Relaxed structures: NaLaOSe

Films of NaLaOSe with (11-20) faces were cut to different thicknesses. Each has the bulk's composition, and bare surfaces. Indices refer to the conventional cell of the ordered crystal (R3m). The in-plane lattice was held at the bulk's, and all atoms relaxed.

The (11-20) surface of NaLaOSe (R3m), 4.0 Å film, relaxed in PBE:
8
Lattice="6.9061 0 0 -2.3254 6.5399 0 0 0 15.0037" pbc="T T F"
Se 3.503 0.019 6.146
La 3.677 4.872 6.753
Na 1.242 1.496 6.963
O 5.356 3.422 7.249
O 6.519 0.152 7.755
Na 0.079 4.766 8.04
La 4.839 1.602 8.25
Se 2.34 3.289 8.858

The (11-20) surface of NaLaOSe (R3m), 16.0 Å film, relaxed in PBE:
32
Lattice="6.9061 0 0 -2.3254 6.5399 0 0 0 27.026" pbc="T T F"
Na 2.027 2.054 5.605
Se 4.039 0.22 5.787
La 4.026 5.242 6.888
O 5.492 3.771 7.436
Na 0.362 5.137 7.865
Se 2.27 3.191 8.115
La 4.931 1.865 8.546
O 4.082 6.485 8.76
Na 1.103 1.477 10.154
Se 0.96 6.346 10.319
La 3.568 4.85 10.596
O 5.03 2.946 10.702
Se 1.972 2.976 12.432
Na -0.186 4.736 12.375
La 4.622 1.487 12.509
O 3.834 6.077 12.538
O 4.997 2.807 14.488
La 3.459 4.757 14.517
Se 0.809 6.246 14.594
Na 0.977 1.466 14.651
O 3.867 6.216 16.324
La 4.731 1.58 16.43
Se 2.123 3.076 16.707
Na -0.06 4.747 16.872
O 5.244 3.215 18.266
La 3.768 5.135 18.48
Se 1.107 6.461 18.911
Na 1.525 1.867 19.161
O 6.655 0.501 19.59
La 5.189 1.972 20.138
Se 2.876 3.49 21.239
Na 0.865 5.324 21.421
